TiIn4N5 (I-4m2)

This crystal was modelled from ScAl4N5 (I-4m2; itself made from AlN by substitution) by replacing Al by In, then replacing Sc by Ti.

How was it computed?
We optimised the atoms and lattice with plane-wave r2SCAN in our DFT code, keeping the symmetry. For comparison we relaxed it with the hybrid HSE06 (our DFT code) and PBEsol (our DFT code).

Computing times, on virtual CPUs of a shared AMD EPYC server
Method | k-points | One run
r2SCAN (our DFT code) | 8×8×8 | 98 s on 1 CPU
PBEsol (our DFT code) | 8×8×8 | 61 s on 1 CPU
r2SCAN+rVV10 (our DFT code) | 8×8×8 | 66 s on 1 CPU
TM (VASP) | 8×8×8 | not given
HSE06 (our DFT code) | 8×8×8 | 94 s on 8 CPUs
One run is the wall time to compute the 10-atom cell from scratch, at fixed geometry with those k-points, plus any analysis of its bands, orbitals and charges, which differs between methods.

HSE06 tends to make a metal's bands too wide and its moments too large, so a GGA is often nearer to measurement. The density of states is a broadened average over interpolated bands, and can be 20% or more from the value at the Fermi level itself. A review of the runs doubts the band gap from HSE06 (our DFT code), as a missing or small moment may come from starting with too little spin, or none.

Where are the atoms?
The crystal is tetragonal (I-4m2). Its primitive cell in POSCAR format:
TiIn4N5
1.0
0 -3.4761 0
-3.4761 0 0
1.738 -1.738 -12.3544
N In Ti
5 4 1
Direct
0.4602 0.0398 0.0796
0.8544 0.6456 0.2911
0.25 0.25 0.5
0.6456 0.8544 0.7089
0.0398 0.4602 0.9204
0.4052 0.5948 0.1896
0.8016 0.1984 0.3969
0.1984 0.8016 0.6031
0.5948 0.4052 0.8104
0 0 0

What does the calculation predict?
Property | r2SCAN | HSE06 | PBEsol
Formation energy (eV/atom) | −0.342 | −0.177 | −0.245
Volume per atom (Å³) | 14.93 | 14.79 | 14.78
Bulk modulus (GPa) | n/a | n/a | 144
Density of states at E_F (states/eV per atom) | 0.23 | 0.14 | 0.26
Shear modulus (GPa) | n/a | n/a | 50

It has no band gap in r2SCAN. It has none in HSE06 either. Local-orbital vdW-DF in the program SIESTA disagrees on the volume per atom, giving 16.27 Å³. The tight-binding model GFN1-xTB has no result, as it failed a test of convergence.

What is known of its stability?
At 0 K, r2SCAN finds no imaginary vibration at the zone centre.